Relaxed structures: MgB2

In MgB2, a fraction x of the Mg atoms was replaced by Hf. Every composition used one cell of 6 atoms with 2 of these sites, and the atoms and the lattice relaxed.

MgB2 (Cmmm), relaxed in PBE (Quantum ESPRESSO):
{"group": "Cmmm", "cell": {"a": 3.075, "b": 5.325, "c": 3.519}, "sites": [["B", "4j", 0, 0.3337, 0.5], ["Mg", "2a", 0, 0, 0]]}
